Relaxed structures: Mg2TiGeO6

In Mg2TiGeO6, every Ti atom was replaced by Zr, Sn or Hf. Each began in the structure of Mg2TiGeO6, and the atoms and the lattice relaxed within its symmetry.

Mg2SnGeO6 (R3), held on the lattice of Mg2TiGeO6, relaxed in LDA (VASP):
{"group": "R3", "cell": {"a": 4.973, "c": 13.609}, "sites": [["Ge", "3a", 0, 0, 0.8493], ["Mg", "3a", 0, 0, 0.3537], ["Mg", "3a", 0, 0, 0.6424], ["O", "9b", 0.0363, 0.3389, 0.9157], ["O", "9b", 0.0493, 0.6786, 0.4206], ["Sn", "3a", 0, 0, 0.1458]]}
